Relaxed structures from a DFT study of La on B's site in BP (F-43m)

They can include metastable forms and reference structures, such as a clean host or a free molecule. Learned potentials proposed many of the starting structures, and made any amorphous part.

A periodic cell (B26LaP27), relaxed in r2SCAN:
54
Lattice="-6.8043 0 6.8043 0 6.8043 6.8043 -6.8043 6.8043 0" pbc="T T T"
La -6.811 6.823 0.756
P -3.4 3.405 3.35
P -5.671 5.674 3.384
P -7.936 7.94 3.39
B -2.275 2.281 4.506
B -4.528 4.529 4.503
B -6.802 6.806 4.526
P -5.686 3.398 5.612
P -7.942 5.667 5.643
P -3.398 5.687 5.61
P -10.209 7.926 5.612
P -5.664 7.945 5.644
P -7.921 10.216 5.613
B -4.518 2.291 6.67
B -2.287 4.519 6.67
B -6.794 4.535 6.771
B -9.074 6.815 6.771
B -4.531 6.798 6.771
B -6.812 9.078 6.771
P -7.925 3.397 7.888
P -10.212 5.682 7.888
P -5.667 5.671 7.902
P -7.938 7.941 7.902
P -3.393 7.93 7.889
P -10.205 10.209 7.89
P -5.678 10.215 7.887
P -11.898 8.517 8.372
P -8.511 11.902 8.371
B -9.071 4.538 9.031
B -6.803 6.806 9.036
B -4.534 9.075 9.031
B -6.808 2.339 9.113
B -4.55 4.553 9.056
B -11.279 6.799 9.105
B -2.33 6.812 9.112
B -9.056 9.06 9.055
B -6.796 11.277 9.107
P -7.938 5.671 10.16
P -10.171 7.935 10.203
P -5.667 7.941 10.16
P -12.48 10.249 10.209
P -7.929 10.171 10.204
P -10.242 12.482 10.207
B -6.8 4.538 11.298
B -9.08 6.808 11.287
B -4.529 6.804 11.292
B -11.333 9.081 11.335
B -6.805 9.079 11.292
B -9.076 11.334 11.335
P -7.995 7.99 12.306
P -12.418 12.432 12.32
P -10.205 10.208 12.463
B -9.062 9.066 13.552
B -11.345 11.349 13.554

A periodic cell (B26LaP27, charge +2), relaxed in r2SCAN:
54
Lattice="-6.8043 0 6.8043 0 6.8043 6.8043 -6.8043 6.8043 0" pbc="T T T"
La -6.802 6.804 0.748
P -3.401 3.405 3.332
P -5.694 5.698 3.353
P -7.912 7.916 3.352
B -2.258 2.266 4.454
B -9.077 4.53 4.547
B -4.544 4.544 4.455
B -6.803 6.807 4.516
P -5.672 3.439 5.604
P -7.934 5.676 5.643
P -3.444 5.677 5.599
P -10.162 7.937 5.599
P -5.673 7.939 5.643
P -7.934 10.174 5.604
B -4.487 2.311 6.62
B -2.313 4.5 6.619
B -6.79 4.549 6.774
B -9.061 6.818 6.774
B -4.546 6.795 6.774
B -6.816 9.065 6.775
P -7.921 3.411 7.883
P -10.201 5.689 7.885
P -5.674 5.678 7.916
P -7.932 7.935 7.916
P -3.406 7.925 7.885
P -5.685 10.204 7.884
P -10.208 10.207 8.075
P -11.919 8.497 8.249
P -8.491 11.923 8.246
B -9.07 4.539 9.028
B -4.536 9.074 9.027
B -6.769 2.353 9.081
B -4.585 4.589 9.124
B -11.263 6.84 9.081
B -6.803 6.807 9.05
B -2.342 6.774 9.08
B -9.021 9.025 9.124
B -6.838 11.261 9.081
P -7.945 5.668 10.159
P -5.662 7.947 10.159
P -10.164 7.925 10.253
P -7.917 10.163 10.257
P -12.494 10.255 10.256
P -10.246 12.493 10.252
B -6.833 4.554 11.315
B -9.066 6.777 11.307
B -4.54 6.837 11.306
B -6.774 9.059 11.316
B -11.334 9.084 11.351
P -8.001 7.99 12.319
P -12.41 12.428 12.317
P -10.205 10.209 12.485
B -9.06 9.061 13.567
B -11.352 11.357 13.566

A periodic cell (B26LaP27, charge -2), relaxed in r2SCAN:
54
Lattice="-6.8043 0 6.8043 0 6.8043 6.8043 -6.8043 6.8043 0" pbc="T T T"
La -6.323 6.272 0.28
B -2.321 0.073 2.32
B -0.058 2.341 2.318
P -3.411 3.416 3.365
P -5.697 5.704 3.371
P -7.96 7.974 3.385
B -4.49 0.069 4.521
B -2.292 2.295 4.547
B -9.061 4.541 4.535
B -0.061 4.495 4.515
B -4.551 4.555 4.508
B -6.825 6.832 4.528
B -4.539 9.067 4.528
P -5.694 3.417 5.64
P -3.411 5.698 5.636
P -5.686 7.948 5.65
P -7.944 5.692 5.652
P -10.219 7.957 5.663
P -7.943 10.222 5.658
B -4.516 2.333 6.764
B -2.315 4.519 6.755
B -6.814 4.559 6.8
B -9.076 6.83 6.8
B -4.55 6.819 6.8
B -6.825 9.073 6.799
P -7.953 3.411 7.912
P -10.202 5.697 7.877
P -5.684 5.688 7.921
P -7.94 7.944 7.919
P -3.4 7.957 7.914
P -10.224 10.233 7.885
P -5.69 10.188 7.88
P -12.216 8.321 8.22
P -8.357 12.155 8.284
B -9.089 4.55 9.051
B -4.554 4.56 9.066
B -11.287 6.837 9.107
B -6.811 6.815 9.08
B -9.079 9.083 9.051
B -4.543 9.087 9.056
B -6.823 11.271 9.12
P -7.948 5.683 10.187
P -10.185 7.933 10.199
P -5.679 7.949 10.19
P -12.524 10.227 10.202
P -7.928 10.18 10.211
P -10.217 12.526 10.205
B -9.077 6.828 11.324
B -6.822 9.073 11.335
P -11.997 12.008 11.92
P -7.954 7.946 12.406
P -10.152 10.157 12.444
B -9.048 9.055 13.592
B -11.233 11.232 13.578

A periodic cell (B26LaP27, charge +1, atomic moments summing to 0.5 μB), relaxed in r2SCAN:
54
Lattice="-6.8043 0 6.8043 0 6.8043 6.8043 -6.8043 6.8043 0" pbc="T T T"
La -6.801 6.818 0.768
P -3.401 3.405 3.344
P -5.682 5.685 3.372
P -7.924 7.929 3.373
B -2.267 2.273 4.484
B -4.535 4.536 4.483
B -6.803 6.806 4.525
P -5.679 3.416 5.608
P -7.939 5.67 5.643
P -3.417 5.682 5.606
P -10.189 7.932 5.606
P -5.667 7.943 5.643
P -7.927 10.198 5.609
B -4.501 2.303 6.651
B -2.301 4.507 6.652
B -6.792 4.541 6.773
B -9.069 6.817 6.772
B -4.537 6.796 6.773
B -6.814 9.072 6.773
P -7.923 3.405 7.888
P -10.205 5.686 7.889
P -5.669 5.673 7.908
P -7.937 7.94 7.909
P -3.4 7.927 7.889
P -5.683 10.209 7.888
P -10.206 10.209 7.963
P -11.916 8.499 8.303
P -8.496 11.917 8.305
B -9.071 4.538 9.031
B -6.803 6.806 9.041
B -4.535 9.075 9.031
B -6.789 2.346 9.101
B -4.563 4.566 9.085
B -11.271 6.819 9.098
B -2.336 6.794 9.1
B -9.043 9.047 9.084
B -6.817 11.269 9.099
P -7.941 5.67 10.159
P -10.168 7.93 10.225
P -5.665 7.943 10.159
P -7.925 10.167 10.228
P -12.486 10.252 10.23
P -10.244 12.488 10.226
B -6.815 4.543 11.302
B -9.076 6.794 11.294
B -4.532 6.819 11.295
B -11.333 9.083 11.343
B -6.791 9.072 11.3
B -9.078 11.334 11.343
P -8.003 7.995 12.305
P -12.41 12.425 12.311
P -10.206 10.208 12.476
B -9.061 9.064 13.562
B -11.349 11.353 13.562

A periodic cell (B63LaP64), relaxed in r2SCAN:
128
Lattice="-9.0723 0 9.0723 0 9.0723 9.0723 -9.0723 9.0723 0" pbc="T T T"
B -4.541 4.54 0.003
La -8.805 8.755 0.633
B -2.335 0.031 2.335
B -4.544 2.272 2.272
B -0.026 2.341 2.335
B -6.811 4.545 2.274
B -2.274 4.546 2.272
B -4.547 6.812 2.274
P -3.407 3.41 3.402
P -5.676 5.678 3.405
P -10.205 10.21 3.413
P -7.946 7.946 3.453
B -4.549 0.005 4.544
B -2.276 2.275 4.54
B -4.54 4.54 4.539
B -0.006 4.546 4.549
B -2.276 6.808 4.53
B -9.079 4.508 4.573
B -11.357 6.801 4.563
B -6.799 6.798 4.554
B -9.082 9.079 4.566
B -4.513 9.078 4.574
B -6.807 11.353 4.562
P -5.675 3.409 5.67
P -7.946 5.668 5.682
P -3.406 5.678 5.672
P -10.22 7.938 5.688
P -5.665 7.948 5.683
P -12.48 10.21 5.67
P -7.937 10.22 5.689
P -10.208 12.483 5.671
B -9.075 2.279 6.799
B -4.532 2.275 6.8
B -11.344 4.533 6.817
B -6.804 4.543 6.809
B -2.275 4.533 6.803
B -13.615 6.808 6.809
B -9.074 6.806 6.815
B -4.541 6.804 6.812
B -11.347 9.079 6.811
B -6.807 9.073 6.816
B -9.081 11.344 6.812
B -4.533 11.342 6.817
B -6.811 13.613 6.809
P -7.941 3.411 7.934
P -10.211 5.673 7.946
P -5.669 5.672 7.947
P -12.478 7.943 7.94
P -7.941 7.942 7.947
P -3.405 7.948 7.938
P -14.737 10.208 7.922
P -10.212 10.212 7.945
P -5.672 10.212 7.947
P -12.479 12.482 7.941
P -7.942 12.479 7.941
P -10.2 14.743 7.926
B -6.738 2.332 9.025
B -2.33 6.739 9.029
B -9.07 4.54 9.08
B -11.345 6.809 9.079
B -6.806 6.805 9.076
B -13.606 9.086 9.069
B -9.077 9.075 9.078
B -4.54 9.07 9.081
B -11.345 11.343 9.073
B -6.81 11.343 9.079
B -13.606 13.606 9.071
B -9.086 13.604 9.071
P -10.216 3.416 10.208
P -12.484 5.68 10.209
P -7.939 5.678 10.213
P -10.21 7.944 10.212
P -5.677 7.939 10.213
P -14.74 7.962 10.198
P -12.473 10.217 10.212
P -7.942 10.21 10.212
P -3.409 10.219 10.205
P -14.709 12.509 10.191
P -10.217 12.472 10.213
P -5.678 12.485 10.209
P -12.511 14.705 10.191
P -7.96 14.74 10.198
P -16.543 10.723 10.652
P -10.745 16.517 10.689
B -6.806 4.544 11.343
B -9.077 6.806 11.343
B -4.548 6.8 11.344
B -11.345 9.075 11.344
B -6.807 9.075 11.343
B -13.598 11.346 11.349
B -9.076 11.342 11.343
B -15.787 9.094 11.443
B -11.351 13.59 11.351
B -9.091 15.779 11.451
P -10.209 5.676 12.48
P -7.94 7.941 12.473
P -12.482 7.952 12.482
P -14.692 10.219 12.54
P -10.211 10.212 12.477
P -5.674 10.21 12.477
P -17.029 12.519 12.517
P -12.474 12.471 12.486
P -7.949 12.483 12.48
P -14.749 14.747 12.475
P -10.221 14.683 12.546
P -12.52 17.027 12.517
B -6.806 6.803 13.604
B -9.073 9.074 13.605
B -11.339 11.336 13.624
B -6.807 11.349 13.599
B -13.613 13.61 13.614
P -10.216 7.944 14.731
P -7.939 10.221 14.729
P -17.022 14.718 14.709
P -14.716 17.022 14.707
P -12.468 10.204 14.76
P -14.743 12.484 14.759
P -10.204 12.471 14.759
P -12.484 14.743 14.76
B -9.087 6.747 15.795
B -6.744 9.092 15.793
B -11.346 9.079 15.874
P -16.83 16.841 16.7
P -10.262 10.28 16.958
P -12.486 12.489 17.027
P -14.734 14.734 17.02
B -11.359 11.362 18.14
B -15.86 15.86 18.112

A periodic cell (B63LaP64, charge +2), relaxed in r2SCAN:
128
Lattice="-9.0723 0 9.0723 0 9.0723 9.0723 -9.0723 9.0723 0" pbc="T T T"
B -4.542 4.542 0.018
La -9.017 8.939 0.717
B -4.535 2.268 2.278
B -6.81 4.545 2.281
B -2.264 4.537 2.28
B -4.536 6.81 2.283
P -3.399 3.404 3.402
P -5.669 5.675 3.405
P -7.956 7.949 3.447
P -10.187 10.185 3.422
B -6.798 2.275 4.533
B -2.264 2.271 4.533
B -4.534 4.537 4.539
B -6.798 6.799 4.545
B -2.269 6.804 4.542
B -4.544 0.015 4.557
B -9.059 4.511 4.578
B -11.355 6.788 4.594
B -9.074 9.071 4.579
B -4.515 9.061 4.581
B -6.799 11.352 4.582
B -9.086 13.623 4.571
P -5.666 3.407 5.669
P -7.941 5.679 5.683
P -3.403 5.672 5.673
P -10.212 7.936 5.705
P -5.675 7.944 5.688
P -12.459 10.207 5.674
P -7.936 10.214 5.703
P -10.207 12.471 5.685
B -6.744 0.029 6.737
B -9.056 2.296 6.78
B -4.514 2.278 6.792
B -11.337 4.53 6.835
B -6.796 4.547 6.802
B -2.276 4.53 6.806
B -13.618 6.809 6.835
B -9.07 6.804 6.826
B -4.541 6.798 6.807
B -0.012 6.785 6.778
B -11.341 9.076 6.825
B -6.806 9.071 6.827
B -2.279 9.065 6.798
B -9.076 11.342 6.826
B -4.534 11.338 6.836
B -6.812 13.615 6.834
P -7.939 3.434 7.925
P -5.678 5.68 7.947
P -3.427 7.944 7.939
P -14.707 10.211 7.915
P -12.469 12.47 7.946
P -10.209 14.726 7.941
P -10.207 5.676 7.957
P -12.473 7.943 7.956
P -7.941 7.942 7.958
P -10.206 10.208 7.957
P -5.677 10.21 7.96
P -7.942 12.475 7.958
B -6.716 2.349 8.982
B -2.359 6.721 9.022
B -11.346 2.28 9.071
B -9.062 4.546 9.084
B -4.54 4.534 9.053
B -15.88 6.815 9.074
B -11.338 6.809 9.091
B -6.807 6.805 9.088
B -13.599 9.087 9.082
B -9.074 9.073 9.092
B -4.547 9.064 9.088
B -11.34 11.34 9.089
B -6.811 11.34 9.093
B -9.087 13.602 9.087
P -10.197 3.413 10.207
P -12.474 5.676 10.217
P -7.938 5.68 10.224
P -10.206 7.941 10.224
P -5.682 7.939 10.225
P -14.734 7.96 10.213
P -12.465 10.21 10.225
P -7.942 10.208 10.224
P -3.41 10.201 10.207
P -14.699 12.516 10.247
P -10.211 12.468 10.226
P -5.675 12.48 10.216
P -7.966 14.744 10.214
P -12.544 14.677 10.256
P -16.497 10.72 10.574
P -10.769 16.47 10.649
B -9.072 6.807 11.358
B -15.792 9.102 11.419
B -11.338 9.073 11.359
B -6.808 9.072 11.356
B -13.583 11.336 11.375
B -9.075 11.339 11.358
B -18.114 11.412 11.393
B -15.884 13.628 11.374
B -11.348 13.573 11.38
B -9.111 15.788 11.44
B -13.647 15.867 11.375
B -11.408 18.128 11.403
P -10.207 5.675 12.486
P -12.474 7.944 12.489
P -7.941 7.942 12.489
P -10.206 10.208 12.492
P -5.67 10.209 12.479
P -12.472 12.463 12.518
P -7.939 12.478 12.484
P -14.759 14.744 12.515
P -14.688 10.22 12.562
P -17.008 12.528 12.556
P -10.228 14.673 12.576
P -12.532 16.987 12.554
B -9.07 9.075 13.619
B -11.333 11.328 13.641
B -13.611 13.608 13.64
B -15.89 15.881 13.631
P -10.211 7.941 14.743
P -7.93 10.222 14.731
P -14.719 17.011 14.731
P -12.481 10.2 14.769
P -14.74 12.483 14.785
P -10.201 12.482 14.758
P -17.022 14.731 14.756
P -12.487 14.735 14.792
P -16.864 16.93 16.803
P -10.274 10.308 16.897
P -12.487 12.487 17.042
P -14.746 14.74 17.046

A periodic cell (B63LaP64), relaxed in r2SCAN:
128
Lattice="-9.0723 0 9.0723 0 9.0723 9.0723 -9.0723 9.0723 0" pbc="T T T"
B -4.54 4.54 0.003
La -8.839 8.816 0.659
B -2.342 0.024 2.337
B -4.543 2.273 2.271
B -0.023 2.342 2.336
B -6.812 4.548 2.272
B -2.272 4.544 2.271
B -4.548 6.813 2.271
P -3.407 3.408 3.401
P -5.676 5.677 3.404
P -7.945 7.944 3.448
P -10.207 10.207 3.417
B -4.549 0.008 4.546
B -2.276 2.277 4.54
B -4.54 4.541 4.537
B -0.006 4.549 4.545
B -9.078 4.51 4.575
B -11.355 6.804 4.565
B -6.799 6.8 4.553
B -9.081 9.08 4.564
B -4.512 9.08 4.573
B -6.806 11.354 4.563
P -5.675 3.408 5.67
P -7.945 5.666 5.682
P -3.407 5.676 5.67
P -10.217 7.937 5.689
P -5.666 7.945 5.682
P -12.479 10.209 5.671
P -7.937 10.216 5.689
P -10.208 12.48 5.671
B -9.075 2.276 6.799
B -4.533 2.276 6.8
B -11.342 4.532 6.818
B -6.805 4.542 6.81
B -2.275 4.534 6.801
B -13.613 6.81 6.809
B -9.075 6.807 6.815
B -4.541 6.806 6.811
B -11.346 9.08 6.812
B -6.806 9.075 6.815
B -9.08 11.346 6.812
B -4.532 11.342 6.817
B -6.811 13.613 6.808
P -7.943 3.405 7.935
P -10.209 5.671 7.947
P -5.671 5.671 7.945
P -12.477 7.941 7.942
P -7.941 7.941 7.946
P -3.404 7.945 7.936
P -14.737 10.205 7.923
P -10.211 10.211 7.944
P -5.67 10.209 7.947
P -12.479 12.48 7.941
P -7.942 12.477 7.942
P -10.203 14.738 7.924
B -6.736 2.334 9.028
B -2.33 6.739 9.029
B -9.07 4.539 9.079
B -4.539 4.539 9.067
B -11.344 6.809 9.078
B -6.808 6.808 9.074
B -13.606 9.086 9.07
B -9.077 9.077 9.077
B -4.539 9.071 9.079
B -11.345 11.345 9.073
B -6.809 11.344 9.078
B -9.086 13.606 9.07
P -10.213 3.409 10.205
P -12.482 5.677 10.209
P -7.939 5.678 10.211
P -10.21 7.942 10.211
P -5.678 7.939 10.211
P -14.744 7.958 10.196
P -12.473 10.215 10.212
P -7.942 10.21 10.211
P -3.409 10.213 10.205
P -14.707 12.513 10.19
P -10.215 12.472 10.212
P -5.677 12.482 10.209
P -12.513 14.707 10.19
P -7.959 14.743 10.197
P -16.515 10.733 10.674
P -10.75 16.497 10.695
B -6.805 4.551 11.342
B -9.076 6.808 11.342
B -4.553 6.805 11.342
B -11.344 9.077 11.343
B -6.808 9.077 11.342
B -13.596 11.349 11.349
B -9.076 11.344 11.343
B -11.351 13.594 11.349
B -15.79 9.091 11.44
B -9.09 15.785 11.445
P -10.209 5.675 12.477
P -12.482 7.949 12.479
P -7.94 7.941 12.473
P -14.69 10.217 12.541
P -10.21 10.21 12.478
P -5.674 10.209 12.477
P -17.026 12.52 12.518
P -12.472 12.47 12.487
P -7.949 12.482 12.48
P -14.746 14.744 12.475
P -10.219 14.686 12.544
P -12.521 17.025 12.519
B -11.349 6.809 13.6
B -6.805 6.806 13.603
B -9.074 9.075 13.605
B -11.338 11.338 13.623
B -6.808 11.35 13.6
B -13.611 13.61 13.616
P -10.216 7.94 14.731
P -7.939 10.217 14.73
P -17.019 14.718 14.71
P -14.717 17.019 14.711
P -12.469 10.201 14.758
P -14.741 12.48 14.76
P -10.201 12.468 14.759
P -12.481 14.739 14.761
B -9.086 6.748 15.795
B -6.747 9.088 15.795
B -11.348 9.077 15.871
P -16.845 16.846 16.715
P -10.264 10.264 16.952
P -12.486 12.486 17.029
P -14.734 14.733 17.019
B -11.358 11.358 18.139
B -15.866 15.867 18.106

A periodic cell (B63LaP64, charge +2), relaxed in r2SCAN:
128
Lattice="-9.0723 0 9.0723 0 9.0723 9.0723 -9.0723 9.0723 0" pbc="T T T"
B -2.279 2.28 0.004
B -4.541 4.542 0.019
La -8.919 8.912 0.68
B -2.331 0.003 2.326
B -4.541 2.272 2.282
B -6.812 4.547 2.284
B -2.271 4.542 2.282
B -4.545 6.813 2.285
P -3.406 3.407 3.407
P -5.675 5.676 3.411
P -10.194 10.194 3.435
P -7.954 7.954 3.452
B -6.803 2.277 4.539
B -2.275 2.275 4.54
B -4.539 4.54 4.543
B -2.276 6.803 4.538
B -4.544 0.016 4.556
B -9.066 4.512 4.582
B -0.015 4.543 4.554
B -11.352 6.793 4.589
B -6.802 6.802 4.551
B -9.076 9.076 4.583
B -4.514 9.066 4.58
B -6.795 11.351 4.59
P -5.671 3.408 5.675
P -7.943 5.674 5.688
P -3.407 5.673 5.675
P -10.213 7.936 5.708
P -5.675 7.943 5.688
P -12.47 10.205 5.68
P -7.936 10.212 5.709
P -10.204 12.469 5.678
B -0.028 6.758 6.748
B -6.759 0.029 6.752
B -9.062 2.283 6.798
B -4.527 2.278 6.802
B -11.338 4.53 6.836
B -6.799 4.546 6.81
B -2.273 4.53 6.799
B -13.614 6.812 6.83
B -9.071 6.805 6.828
B -4.544 6.802 6.809
B -11.343 9.079 6.826
B -6.805 9.07 6.829
B -2.286 9.063 6.795
B -9.079 11.343 6.827
B -4.532 11.338 6.837
B -6.812 13.614 6.832
P -7.939 3.424 7.939
P -5.674 5.676 7.947
P -3.422 7.94 7.94
P -14.716 10.21 7.934
P -12.467 12.473 7.94
P -10.208 14.718 7.935
P -10.208 5.674 7.96
P -12.472 7.942 7.958
P -7.941 7.94 7.961
P -10.208 10.207 7.96
P -5.675 10.208 7.961
P -7.942 12.472 7.959
B -6.722 2.353 9.023
B -2.351 6.724 9.024
B -9.065 4.544 9.087
B -4.534 4.534 9.052
B -11.34 6.81 9.092
B -6.804 6.805 9.087
B -13.601 9.087 9.085
B -9.074 9.074 9.092
B -4.543 9.066 9.087
B -11.343 11.343 9.086
B -6.81 11.341 9.093
B -9.088 13.601 9.086
P -10.206 3.416 10.211
P -12.479 5.678 10.218
P -7.938 5.68 10.222
P -10.208 7.942 10.225
P -5.68 7.939 10.223
P -14.739 7.965 10.214
P -12.467 10.213 10.226
P -7.942 10.207 10.225
P -3.415 10.207 10.211
P -14.686 12.531 10.225
P -10.213 12.466 10.226
P -5.678 12.48 10.218
P -12.53 14.686 10.225
P -7.965 14.741 10.212
P -16.52 10.73 10.624
P -10.739 16.511 10.636
B -9.075 2.33 11.397
B -6.797 4.561 11.36
B -9.073 6.808 11.355
B -4.561 6.798 11.36
B -15.795 9.111 11.438
B -11.341 9.076 11.358
B -6.807 9.074 11.356
B -13.586 11.349 11.37
B -9.075 11.341 11.358
B -11.35 13.584 11.371
B -9.111 15.792 11.44
P -10.208 5.675 12.484
P -12.476 7.945 12.489
P -7.94 7.941 12.488
P -10.207 10.207 12.492
P -5.674 10.21 12.485
P -16.988 12.52 12.541
P -12.467 12.466 12.514
P -7.943 12.478 12.488
P -14.749 14.749 12.506
P -12.521 16.99 12.543
P -14.678 10.229 12.57
P -10.227 14.675 12.57
B -9.073 9.074 13.618
B -11.333 11.332 13.64
B -13.611 13.61 13.636
B -15.882 15.885 13.626
P -10.218 7.937 14.736
P -7.936 10.218 14.737
P -17.013 14.715 14.733
P -14.717 17.017 14.736
P -12.477 10.202 14.767
P -14.735 12.483 14.787
P -10.199 12.474 14.768
P -12.482 14.733 14.787
P -16.865 16.864 16.758
P -10.283 10.281 16.917
P -12.486 12.485 17.044
P -14.737 14.737 17.04
B -15.879 15.881 18.138

A periodic cell (B63LaP64, charge +1, atomic moments summing to 0.6 μB), relaxed in r2SCAN:
128
Lattice="-9.0723 0 9.0723 0 9.0723 9.0723 -9.0723 9.0723 0" pbc="T T T"
B -4.544 4.544 0.009
La -8.894 8.877 0.704
B -2.336 0.011 2.332
B -4.541 2.271 2.274
B -0.009 2.334 2.326
B -6.812 4.546 2.277
B -2.271 4.543 2.275
B -4.544 6.813 2.277
P -3.405 3.406 3.402
P -5.673 5.674 3.405
P -10.199 10.2 3.422
P -7.945 7.946 3.455
B -4.547 0.01 4.55
B -6.804 2.275 4.531
B -2.273 2.275 4.538
B -4.538 4.539 4.538
B -2.274 6.805 4.533
B -9.07 4.509 4.577
B -0.008 4.546 4.551
B -11.353 6.798 4.577
B -6.795 6.797 4.554
B -9.078 9.078 4.573
B -4.51 9.071 4.576
B -6.799 11.351 4.574
P -5.672 3.406 5.669
P -7.944 5.669 5.684
P -3.405 5.672 5.67
P -10.214 7.936 5.697
P -5.667 7.944 5.685
P -12.473 10.207 5.671
P -7.936 10.214 5.698
P -10.207 12.476 5.673
B -6.753 0.021 6.735
B -9.067 2.285 6.792
B -4.529 2.275 6.798
B -11.341 4.534 6.825
B -6.8 4.543 6.806
B -2.275 4.531 6.801
B -13.616 6.811 6.822
B -9.071 6.805 6.82
B -4.541 6.801 6.809
B -11.345 9.079 6.816
B -6.805 9.071 6.82
B -2.281 9.071 6.795
B -9.08 11.345 6.817
B -4.534 11.341 6.824
B -6.812 13.616 6.82
P -7.941 3.417 7.934
P -5.672 5.672 7.944
P -12.475 7.942 7.948
P -3.414 7.944 7.935
P -14.726 10.207 7.926
P -10.209 10.209 7.949
P -12.475 12.474 7.939
P -7.942 12.476 7.949
P -10.204 14.731 7.928
P -10.208 5.674 7.952
P -7.941 7.941 7.952
P -5.673 10.209 7.952
B -6.723 2.349 9.02
B -2.346 6.727 9.023
B -9.068 4.542 9.081
B -4.536 4.535 9.058
B -11.343 6.809 9.084
B -6.806 6.805 9.078
B -13.603 9.087 9.077
B -9.075 9.075 9.083
B -4.542 9.068 9.082
B -11.343 11.343 9.078
B -6.809 11.343 9.084
B -9.086 13.605 9.077
P -10.21 3.412 10.205
P -12.481 5.677 10.212
P -7.939 5.679 10.215
P -10.208 7.941 10.215
P -5.68 7.938 10.215
P -14.741 7.963 10.206
P -12.467 10.212 10.217
P -7.941 10.208 10.215
P -3.41 10.21 10.205
P -14.692 12.523 10.206
P -10.212 12.468 10.217
P -5.677 12.482 10.213
P -12.524 14.692 10.206
P -7.963 14.743 10.207
P -16.504 10.737 10.646
P -10.753 16.49 10.669
B -6.801 4.555 11.349
B -9.076 6.807 11.348
B -4.558 6.799 11.35
B -11.34 9.074 11.35
B -6.808 9.075 11.347
B -9.075 11.341 11.349
B -15.789 9.1 11.441
B -13.587 11.347 11.358
B -11.348 13.586 11.359
B -9.099 15.787 11.448
P -10.208 5.672 12.48
P -12.477 7.945 12.484
P -7.941 7.94 12.478
P -10.208 10.209 12.483
P -5.672 10.209 12.478
P -17.007 12.52 12.528
P -12.47 12.469 12.5
P -7.945 12.478 12.482
P -14.748 14.746 12.491
P -12.523 17.005 12.53
P -14.68 10.222 12.555
P -10.222 14.678 12.559
B -6.809 6.808 13.614
B -9.073 9.074 13.61
B -11.335 11.335 13.63
B -13.611 13.61 13.626
P -10.216 7.939 14.734
P -7.937 10.218 14.732
P -17.018 14.722 14.725
P -14.718 17.016 14.722
P -12.473 10.202 14.761
P -14.74 12.483 14.772
P -10.203 12.475 14.76
P -12.485 14.739 14.773
B -9.089 6.759 15.814
P -16.872 16.881 16.757
P -10.277 10.282 16.926
P -12.49 12.49 17.032
P -14.742 14.741 17.032
B -11.359 11.359 18.14
B -15.88 15.881 18.126

A periodic cell (B26LaP27), relaxed in r2SCAN:
54
Lattice="-6.8043 0 6.8043 0 6.8043 6.8043 -6.8043 6.8043 0" pbc="T T T"
B -4.511 6.72 2.254
P -3.386 3.375 3.334
P -5.674 5.636 3.328
P -7.902 7.908 3.347
B -2.25 2.247 4.477
B -4.522 4.503 4.475
B -2.293 6.71 4.464
B -6.776 6.777 4.485
P -5.66 3.375 5.613
P -3.387 5.618 5.615
P -7.921 5.657 5.607
P -10.187 7.903 5.598
P -5.652 7.917 5.617
P -7.911 10.179 5.602
B -4.492 2.27 6.71
B -2.29 4.444 6.718
B -6.776 4.533 6.75
B -4.512 6.772 6.742
B -9.056 6.786 6.755
B -6.788 9.045 6.755
La -6.975 0.614 7.089
P -7.914 3.424 7.88
P -10.204 5.656 7.871
P -5.64 5.653 7.885
P -7.918 7.914 7.882
P -3.378 7.909 7.856
P -10.177 10.171 7.865
P -5.65 10.186 7.867
P -8.101 12.168 8.021
P -11.881 8.43 8.425
B -9.064 4.528 9.028
B -4.498 4.529 9.025
B -6.785 6.781 9.022
B -9.037 9.039 9.028
B -4.514 9.047 9.007
B -6.769 11.271 9.045
B -9.056 13.566 9.023
B -6.777 2.35 9.12
P -5.637 7.909 10.14
P -7.889 10.177 10.146
P -10.176 12.472 10.143
P -7.913 5.644 10.155
P -10.186 7.888 10.174
P -12.447 10.246 10.211
B -6.777 4.53 11.309
B -11.329 9.058 11.324
B -6.755 9.077 11.25
B -9.042 11.33 11.283
B -11.301 13.572 11.266
P -8.38 8.325 11.918
P -12.413 12.441 12.348
P -10.225 10.236 12.423
B -9.127 9.134 13.538
B -11.338 11.341 13.547

A periodic cell (B26LaP27, charge +2), relaxed in r2SCAN:
54
Lattice="-6.8043 0 6.8043 0 6.8043 6.8043 -6.8043 6.8043 0" pbc="T T T"
B -2.313 0.138 2.311
B -4.516 2.361 2.258
B -6.778 4.562 2.318
P -3.373 3.473 3.398
P -5.65 5.729 3.401
P -7.927 7.98 3.416
B -4.493 0.194 4.502
B -2.244 2.342 4.536
B -6.733 2.366 4.506
B -4.497 4.598 4.542
B -6.795 6.837 4.541
B -9.029 4.529 4.579
P -5.631 3.466 5.662
P -7.913 5.7 5.669
P -3.373 5.733 5.692
P -10.161 8.016 5.673
P -5.656 7.965 5.665
P -7.902 10.234 5.691
La -6.995 12.962 6.683
B -9.055 2.316 6.839
B -4.528 2.31 6.783
B -11.261 4.557 6.805
B -6.784 4.57 6.806
B -9.049 6.842 6.792
B -4.528 6.843 6.817
B -6.784 9.096 6.811
B -9.129 11.316 6.853
P -7.915 3.439 7.937
P -10.172 5.72 7.932
P -5.655 5.698 7.931
P -7.92 7.965 7.93
P -3.417 7.996 7.931
P -10.243 10.165 7.938
P -5.679 10.272 7.91
P -12.374 8.033 7.953
P -8.454 12.121 8.51
B -6.816 2.256 9.041
B -4.576 4.503 9.052
B -9.039 4.581 9.075
B -11.312 6.839 9.072
B -6.771 6.849 9.062
B -9.059 9.073 9.081
P -12.489 10.137 10.148
P -7.891 5.72 10.194
P -10.189 7.934 10.198
P -5.652 8.024 10.152
P -7.912 10.207 10.214
P -10.246 12.388 10.249
B -13.536 11.315 11.248
B -9.037 6.87 11.337
B -11.324 9.069 11.334
P -11.913 12.16 11.954
P -8.021 8.214 12.297
P -10.179 10.184 12.488
